Relaxed structures: NiCO3

In NiCO3, the spins of the Ni atoms were started parallel, alternating in sign from one plane of Ni to the next, or absent. The atoms, the lattice and the sizes of the moments relaxed in each state.

NiCO3 (R-3c), spins ferromagnetic, relaxed in r2SCAN (VASP):
{"group": "R-3c", "cell": {"a": 4.598, "c": 14.608}, "sites": [["C", "6a", 0, 0, 0.25], ["Ni", "6b", 0, 0, 0], ["O", "18e", 0, 0.2804, 0.75]]}

NiCO3 (R-3c), spins alternating (0001) planes, relaxed in r2SCAN (VASP):
{"group": "R-3c", "cell": {"a": 4.597, "c": 14.617}, "sites": [["C", "6a", 0, 0, 0.25], ["Ni", "6b", 0, 0, 0], ["O", "18e", 0, 0.2805, 0.25]]}

NiCO3 (started in R-3c), spins alternating (10-10) planes, relaxed in r2SCAN (VASP):
{"group": "C2/c", "cell": {"a": 7.954, "b": 4.601, "c": 5.553, "beta": 118.64}, "sites": [["C", "4e", 0, 0.2504, 0.75], ["Ni", "4d", 0.25, 0.25, 0.5], ["O", "4e", 0, 0.0298, 0.25], ["O", "8f", 0.1404, 0.3906, 0.75]]}

NiCO3 (R-3c), no spin, relaxed in r2SCAN (VASP):
{"group": "R-3c", "cell": {"a": 4.552, "c": 14.676}, "sites": [["C", "6a", 0, 0, 0.25], ["Ni", "6b", 0, 0, 0], ["O", "18e", 0, 0.2843, 0.25]]}
